Relaxed structures: TiNb5Mo6

One point defect at a time was put into TiNb5Mo6: Mo vacancy (next to 6 Nb and 2 Ti); Nb-on-Mo antisite (next to 6 Nb and 2 Ti); Mo vacancy (next to 7 Nb and 1 Ti). The perfect cell has 24 atoms. Its lattice was held, and the atoms relaxed.

TiNb5Mo6 (Immm), relaxed in PBEsol:
{"group": "Immm", "cell": {"a": 4.5, "b": 6.368, "c": 13.507}, "sites": [["Mo", "4h", 0, 0.2499, 0.5], ["Mo", "8l", 0, 0.25, 0.1666], ["Nb", "2d", 0, 0.5, 0], ["Nb", "4i", 0, 0, 0.3334], ["Nb", "4j", 0, 0.5, 0.3351], ["Ti", "2a", 0, 0, 0]]}

TiNb5Mo6 (Immm), relaxed in r2SCAN+rVV10:
{"group": "Immm", "cell": {"a": 4.524, "b": 6.403, "c": 13.578}, "sites": [["Mo", "4h", 0, 0.2495, 0.5], ["Mo", "8l", 0, 0.2502, 0.1667], ["Nb", "2d", 0, 0.5, 0], ["Nb", "4i", 0, 0, 0.3333], ["Nb", "4j", 0, 0.5, 0.3353], ["Ti", "2a", 0, 0, 0]]}

A neutral Mo vacancy (next to 6 Nb and 2 Ti) in TiNb5Mo6 (Immm), 24-atom cell, relaxed in r2SCAN:
23
Lattice="4.5362 6.4194 0 -4.5362 6.4194 0 -2.2681 -3.2097 6.8056" pbc="T T T"
Nb -0.037 3.231 0
Mo 2.268 4.812 0
Ti -4.504 6.418 0
Ti -0.023 6.428 0
Mo -2.271 8.049 0
Mo 2.271 8.027 0
Nb 0.032 9.644 0
Nb -2.282 3.235 2.249
Nb -2.256 6.387 2.21
Nb 2.262 6.43 2.24
Mo 0.001 1.598 2.254
Mo -4.55 4.808 2.28
Mo 0.012 4.808 2.278
Mo 0 8.022 2.27
Nb -2.261 9.613 2.262
Mo -2.256 1.599 4.527
Mo -2.268 4.812 4.535
Nb -4.529 6.404 4.543
Mo -2.282 8.017 4.526
Nb -4.524 3.177 4.596
Nb -0.007 3.22 4.565
Mo 2.269 4.808 4.551
Nb -0.014 6.444 4.556

A neutral Mo vacancy (next to 6 Nb and 2 Ti) in TiNb5Mo6 (Immm), 24-atom cell, relaxed in PBEsol:
23
Lattice="4.5005 6.368 0 -4.5005 6.368 0 -2.2502 -3.184 6.7537" pbc="T T T"
Nb -0.036 3.204 0
Mo 2.249 4.777 0
Ti -4.468 6.364 0
Ti -0.026 6.372 0
Mo -2.253 7.982 0
Mo 2.253 7.96 0
Nb 0.033 9.568 0
Mo 0.001 1.585 2.235
Nb -2.262 3.208 2.23
Nb -2.239 6.338 2.196
Nb 2.243 6.378 2.225
Nb -2.243 9.538 2.244
Mo -4.512 4.77 2.262
Mo 0.01 4.772 2.261
Mo 0 7.957 2.251
Mo -2.24 1.588 4.493
Nb -0.007 3.194 4.529
Mo -2.25 4.773 4.502
Mo 2.252 4.77 4.519
Nb -4.493 6.354 4.509
Nb -0.012 6.392 4.524
Mo -2.262 7.954 4.492
Nb -4.489 3.154 4.557

A neutral Nb-on-Mo antisite (next to 6 Nb and 2 Ti) in TiNb5Mo6 (Immm), 24-atom cell, relaxed in r2SCAN:
24
Lattice="4.5362 6.4194 0 -4.5362 6.4194 0 -2.2681 -3.2097 6.8056" pbc="T T T"
Nb 0.029 3.191 0
Nb -2.266 4.809 0
Mo 2.267 4.811 0
Ti 0.041 6.437 0
Ti 4.495 6.439 0
Mo -2.271 8.024 0
Mo 2.271 8.041 0
Nb -0.027 9.609 0
Nb 2.272 6.414 2.24
Mo 0.002 1.607 2.277
Nb -2.263 3.189 2.295
Nb 2.263 3.215 2.274
Mo -4.525 4.808 2.263
Mo -0.011 4.815 2.265
Nb -2.273 6.439 2.267
Mo -0.002 8.025 2.268
Nb -0.005 0.005 4.532
Mo -2.28 1.606 4.54
Nb -4.541 3.23 4.539
Mo -2.27 4.816 4.538
Mo 2.27 4.816 4.528
Nb 0.005 6.399 4.511
Mo -2.256 8.018 4.542
Nb 0.004 3.204 4.565

A neutral Nb-on-Mo antisite (next to 6 Nb and 2 Ti) in TiNb5Mo6 (Immm), 24-atom cell, relaxed in PBEsol:
24
Lattice="4.5005 6.368 0 -4.5005 6.368 0 -2.2502 -3.184 6.7537" pbc="T T T"
Nb 0.023 3.169 0
Nb -2.249 4.774 0
Mo 2.249 4.776 0
Ti 0.034 6.383 0
Ti 4.466 6.385 0
Mo -2.252 7.962 0
Mo 2.253 7.966 0
Nb -0.022 9.535 0
Mo -4.494 4.772 2.249
Mo -0.007 4.778 2.249
Nb -2.254 6.384 2.25
Nb 2.254 6.364 2.228
Mo -0.001 7.96 2.249
Mo 0.001 1.592 2.255
Nb -2.246 3.167 2.271
Nb 2.246 3.189 2.254
Nb -0.004 0.005 4.499
Mo -2.257 1.594 4.504
Nb -4.505 3.2 4.504
Nb 0.003 3.18 4.525
Mo -2.252 4.775 4.505
Mo 2.252 4.776 4.499
Nb 0.004 6.351 4.483
Mo -2.243 7.956 4.505

A neutral Mo vacancy (next to 7 Nb and 1 Ti) in TiNb5Mo6 (Immm), 24-atom cell, relaxed in r2SCAN:
23
Lattice="4.5362 6.4194 0 -4.5362 6.4194 0 -2.2681 -3.2097 6.8056" pbc="T T T"
Ti -0.013 0.023 0.015
Nb 0.013 3.187 0.016
Mo -2.267 4.813 0.012
Mo 2.266 4.814 0.003
Ti 0.008 6.405 0.014
Nb -0.007 9.639 0.011
Nb -2.308 6.428 2.237
Nb 2.301 6.423 2.239
Nb -2.22 3.186 2.267
Nb 2.227 3.196 2.27
Mo -4.532 4.795 2.272
Mo -0.005 4.816 2.275
Mo -0.001 8.024 2.278
Nb -0.012 0.028 4.509
Mo -2.27 1.606 4.541
Mo -2.271 4.825 4.524
Mo 2.272 4.817 4.536
Nb 0.005 6.412 4.528
Mo -2.265 8.026 4.543
Nb -4.539 3.222 4.551
Nb 0.007 3.195 4.552
Mo -4.522 4.819 6.797
Mo -0.014 4.823 6.798

A neutral Mo vacancy (next to 7 Nb and 1 Ti) in TiNb5Mo6 (Immm), 24-atom cell, relaxed in PBEsol:
23
Lattice="4.5005 6.368 0 -4.5005 6.368 0 -2.2502 -3.184 6.7537" pbc="T T T"
Ti -0.011 0.023 0.017
Nb 0.011 3.161 0.017
Mo -2.248 4.777 0.013
Mo 2.248 4.779 0.002
Ti 0.008 6.355 0.013
Nb -0.006 9.561 0.011
Nb -2.203 3.161 2.25
Nb -2.29 6.378 2.223
Nb 2.284 6.374 2.226
Nb 2.209 3.169 2.251
Mo -4.496 4.757 2.254
Mo -0.004 4.781 2.255
Mo -0.001 7.959 2.257
Nb -0.01 0.027 4.476
Mo -2.252 1.592 4.51
Nb -4.504 3.195 4.514
Nb 0.007 3.169 4.512
Mo -2.252 4.784 4.49
Mo 2.253 4.777 4.503
Nb 0.005 6.361 4.495
Mo -2.248 7.963 4.51
Mo -4.488 4.779 6.744
Mo -0.012 4.78 6.746

A neutral Mo vacancy (next to 7 Nb and 1 Ti) in TiNb5Mo6 (Immm), 24-atom cell, relaxed in r2SCAN+rVV10:
23
Lattice="4.5244 6.4034 0 -4.5244 6.4034 0 -2.2622 -3.2017 6.7892" pbc="T T T"
Ti -0.012 0.025 0.017
Nb 0.013 3.177 0.018
Mo -2.26 4.801 0.012
Mo 2.26 4.803 0.003
Ti 0.009 6.389 0.014
Nb -0.007 9.615 0.011
Nb -2.305 6.414 2.232
Nb 2.298 6.409 2.234
Nb -2.212 3.177 2.262
Nb 2.219 3.187 2.264
Mo -4.52 4.784 2.266
Mo -0.005 4.805 2.269
Mo -0.001 8.004 2.271
Nb -0.012 0.03 4.496
Mo -2.264 1.602 4.53
Nb -4.527 3.214 4.54
Nb 0.007 3.186 4.538
Mo -2.265 4.813 4.514
Mo 2.266 4.805 4.526
Nb 0.006 6.396 4.517
Mo -2.259 8.007 4.533
Mo -4.511 4.806 6.78
Mo -0.013 4.811 6.782
